Relaxed structures: Sr6Sb3O2

The outermost plane of O on both faces of a (101) film of Sr6Sb3O2 was replaced by C, N or S. The film has 33 atoms in its cell. They relaxed, at the in-plane lattice that an earlier step gave it.

A (101) film of Sr6Sb3O2, about 15 Å thick (on the ordered crystal's own axes), relaxed in PBEsol:
33
Lattice="4.9415 0 0 -2.4708 13.3839 0 0 0 26.741" pbc="T T F"
Sr 0 1.843 6.512
O 2.471 2.385 6.75
Sr 2.471 4.573 7.57
Sb 2.471 7.851 7.813
Sr 0 10.168 7.996
Sb 2.471 12.461 8.27
Sr 2.471 1.189 8.959
Sb 0 3.6 9.46
Sr 0 7.045 10.079
O 0 9.451 10.348
Sr 2.471 9.925 10.475
Sr 0 0.778 11.353
O 2.471 1.242 11.47
Sr 2.471 3.609 11.946
Sb 2.471 7.035 12.482
Sr 0 9.404 12.928
Sb 2.471 11.559 13.371
Sr 2.471 0.331 13.813
Sb 0 2.7 14.259
Sr 0 6.125 14.795
O 0 8.492 15.271
Sr 2.471 8.956 15.388
Sr 2.471 13.193 16.266
O 2.471 0.284 16.393
Sr 2.471 2.69 16.662
Sb 2.471 6.134 17.281
Sr 0 8.546 17.782
Sb 2.471 10.658 18.471
Sr 0 12.95 18.745
Sb 0 1.884 18.928
Sr 0 5.161 19.171
O 0 7.349 19.991
Sr 2.471 7.892 20.229

A (101) film of Sr6Sb3O2, about 15 Å thick (on the ordered crystal's own axes), relaxed in r2SCAN:
33
Lattice="4.9415 0 0 -2.4708 13.3839 0 0 0 26.741" pbc="T T F"
Sr 0 1.812 6.343
O 2.471 2.372 6.582
Sr 2.471 4.581 7.403
Sb 2.471 7.858 7.662
Sr 0 10.172 7.894
Sb 2.471 12.462 8.175
Sr 2.471 1.214 8.864
Sb 0 3.617 9.341
Sr 0 7.033 10.022
O 0 9.447 10.299
Sr 2.471 9.924 10.425
Sr 0 0.766 11.299
O 2.471 1.236 11.41
Sr 2.471 3.622 11.893
Sb 2.471 7.018 12.494
Sr 0 9.382 12.927
Sb 2.471 11.559 13.371
Sr 2.471 0.352 13.814
Sb 0 2.716 14.247
Sr 0 6.113 14.848
O 0 8.499 15.331
Sr 2.471 8.968 15.442
Sr 2.471 13.194 16.316
O 2.471 0.288 16.442
Sr 2.471 2.702 16.719
Sb 2.471 6.118 17.4
Sr 0 8.52 17.877
Sb 2.471 10.657 18.566
Sr 0 12.947 18.847
Sb 0 1.877 19.079
Sr 0 5.153 19.338
O 0 7.362 20.159
Sr 2.471 7.923 20.398

A (101) film of Sr6Sb3O2, about 15 Å thick (on the ordered crystal's own axes), with C for the outermost O, relaxed in PBEsol:
33
Lattice="4.9415 0 0 -2.4708 13.3839 0 0 0 26.7159" pbc="T T F"
Sr 0 1.731 6.276
C 2.471 2.411 6.611
Sr 2.471 4.758 7.377
Sb 2.471 7.895 7.79
Sr 0 10.147 7.984
Sb 2.471 12.411 8.259
Sr 2.471 1.106 8.976
Sb 0 3.544 9.238
Sr 0 7.037 10.077
O 0 9.424 10.354
Sr 2.471 9.907 10.485
Sr 0 0.784 11.35
O 2.471 1.248 11.455
Sr 2.471 3.611 11.919
Sb 2.471 6.997 12.512
Sr 0 9.4 12.919
Sb 2.471 11.559 13.358
Sr 2.471 0.335 13.797
Sb 0 2.738 14.203
Sr 0 6.124 14.797
O 0 8.487 15.261
Sr 2.471 8.951 15.366
Sr 2.471 13.211 16.231
O 2.471 0.311 16.361
Sr 2.471 2.697 16.639
Sb 2.471 6.191 17.478
Sr 0 8.629 17.739
Sb 2.471 10.708 18.457
Sr 0 12.971 18.731
Sb 0 1.84 18.926
Sr 0 4.976 19.339
C 0 7.324 20.105
Sr 2.471 8.003 20.44

A (101) film of Sr6Sb3O2, about 15 Å thick (on the ordered crystal's own axes), with C for the outermost O, relaxed in r2SCAN:
33
Lattice="4.9415 0 0 -2.4708 13.3839 0 0 0 26.7159" pbc="T T F"
Sr 0 1.695 6.109
C 2.471 2.387 6.435
Sr 2.471 4.767 7.211
Sb 2.471 7.901 7.658
Sr 0 10.157 7.886
Sb 2.471 12.42 8.17
Sr 2.471 1.14 8.889
Sb 0 3.572 9.133
Sr 0 7.03 10.016
O 0 9.427 10.309
Sr 2.471 9.914 10.435
Sr 0 0.768 11.3
O 2.471 1.244 11.401
Sr 2.471 3.621 11.883
Sb 2.471 6.985 12.514
Sr 0 9.38 12.912
Sb 2.471 11.559 13.358
Sr 2.471 0.355 13.803
Sb 0 2.75 14.202
Sr 0 6.113 14.833
O 0 8.491 15.315
Sr 2.471 8.966 15.416
Sr 2.471 13.205 16.281
O 2.471 0.308 16.407
Sr 2.471 2.704 16.7
Sb 2.471 6.162 17.583
Sr 0 8.594 17.827
Sb 2.471 10.699 18.546
Sr 0 12.961 18.829
Sb 0 1.833 19.057
Sr 0 4.968 19.505
C 0 7.348 20.281
Sr 2.471 8.039 20.607

A (101) film of Sr6Sb3O2, about 15 Å thick (on the ordered crystal's own axes), with N for the outermost O, relaxed in PBEsol:
33
Lattice="4.9415 0 0 -2.4708 13.3839 0 0 0 26.7159" pbc="T T F"
Sr 0 1.825 6.345
N 2.471 2.411 6.687
Sr 2.471 4.62 7.447
Sb 2.471 7.866 7.825
Sr 0 10.16 8
Sb 2.471 12.426 8.261
Sr 2.471 1.193 8.897
Sb 0 3.599 9.408
Sr 0 7.036 10.082
O 0 9.433 10.352
Sr 2.471 9.917 10.492
Sr 0 0.777 11.314
O 2.471 1.245 11.461
Sr 2.471 3.603 11.91
Sb 2.471 7.016 12.489
Sr 0 9.398 12.938
Sb 2.471 11.559 13.358
Sr 2.471 0.337 13.778
Sb 0 2.719 14.227
Sr 0 6.131 14.806
O 0 8.489 15.255
Sr 2.471 8.958 15.402
Sr 2.471 13.202 16.224
O 2.471 0.301 16.364
Sr 2.471 2.698 16.634
Sb 2.471 6.136 17.308
Sr 0 8.542 17.818
Sb 2.471 10.692 18.455
Sr 0 12.959 18.716
Sb 0 1.869 18.891
Sr 0 5.115 19.269
N 0 7.324 20.029
Sr 2.471 7.91 20.371

A (101) film of Sr6Sb3O2, about 15 Å thick (on the ordered crystal's own axes), with N for the outermost O, relaxed in r2SCAN:
33
Lattice="4.9415 0 0 -2.4708 13.3839 0 0 0 26.7159" pbc="T T F"
Sr 0 1.783 6.165
N 2.471 2.394 6.513
Sr 2.471 4.626 7.275
Sb 2.471 7.869 7.677
Sr 0 10.16 7.896
Sb 2.471 12.429 8.161
Sr 2.471 1.218 8.798
Sb 0 3.619 9.295
Sr 0 7.029 10.022
O 0 9.434 10.302
Sr 2.471 9.919 10.44
Sr 0 0.761 11.259
O 2.471 1.236 11.402
Sr 2.471 3.613 11.86
Sb 2.471 7.002 12.498
Sr 0 9.378 12.937
Sb 2.471 11.559 13.358
Sr 2.471 0.357 13.778
Sb 0 2.733 14.218
Sr 0 6.122 14.856
O 0 8.499 15.314
Sr 2.471 8.973 15.457
Sr 2.471 13.199 16.276
O 2.471 0.301 16.414
Sr 2.471 2.706 16.694
Sb 2.471 6.115 17.421
Sr 0 8.516 17.918
Sb 2.471 10.69 18.555
Sr 0 12.958 18.82
Sb 0 1.865 19.039
Sr 0 5.109 19.44
N 0 7.341 20.203
Sr 2.471 7.952 20.551

A (101) film of Sr6Sb3O2, about 15 Å thick (on the ordered crystal's own axes), with S for the outermost O, relaxed in PBEsol:
33
Lattice="4.9415 0 0 -2.4708 13.3839 0 0 0 26.7159" pbc="T T F"
S 2.471 2.373 5.886
Sr 0 1.206 5.987
Sr 2.471 4.717 7.432
Sb 2.471 7.884 7.869
Sr 0 10.14 8.057
Sb 2.471 12.397 8.329
Sr 2.471 1.207 8.914
Sb 0 3.561 9.311
Sr 0 7.013 10.121
O 0 9.415 10.409
Sr 2.471 9.881 10.531
Sr 0 0.781 11.304
O 2.471 1.239 11.372
Sr 2.471 3.618 11.854
Sb 2.471 7.008 12.537
Sr 0 9.392 12.966
Sb 2.471 11.559 13.358
Sr 2.471 0.343 13.749
Sb 0 2.726 14.179
Sr 0 6.117 14.861
O 0 8.495 15.344
Sr 2.471 8.954 15.412
Sr 2.471 13.238 16.185
O 2.471 0.32 16.307
Sr 2.471 2.721 16.595
Sb 2.471 6.173 17.404
Sr 0 8.527 17.802
Sb 2.471 10.721 18.386
Sr 0 12.978 18.659
Sb 0 1.851 18.847
Sr 0 5.018 19.284
Sr 2.471 8.528 20.729
S 0 7.362 20.83

A (101) film of Sr6Sb3O2, about 15 Å thick (on the ordered crystal's own axes), with S for the outermost O, relaxed in r2SCAN:
33
Lattice="4.9415 0 0 -2.4708 13.3839 0 0 0 26.7159" pbc="T T F"
S 2.471 2.344 5.685
Sr 0 1.124 5.77
Sr 2.471 4.712 7.254
Sb 2.471 7.886 7.723
Sr 0 10.142 7.96
Sb 2.471 12.408 8.224
Sr 2.471 1.231 8.822
Sb 0 3.593 9.214
Sr 0 7.002 10.059
O 0 9.416 10.358
Sr 2.471 9.884 10.478
Sr 0 0.769 11.254
O 2.471 1.234 11.315
Sr 2.471 3.63 11.81
Sb 2.471 6.997 12.541
Sr 0 9.372 12.959
Sb 2.471 11.559 13.358
Sr 2.471 0.362 13.757
Sb 0 2.738 14.174
Sr 0 6.105 14.905
O 0 8.501 15.401
Sr 2.471 8.966 15.461
Sr 2.471 13.235 16.238
O 2.471 0.319 16.358
Sr 2.471 2.733 16.656
Sb 2.471 6.141 17.502
Sr 0 8.503 17.894
Sb 2.471 10.711 18.492
Sr 0 12.977 18.756
Sb 0 1.848 18.993
Sr 0 5.022 19.462
Sr 2.471 8.61 20.945
S 0 7.39 21.03
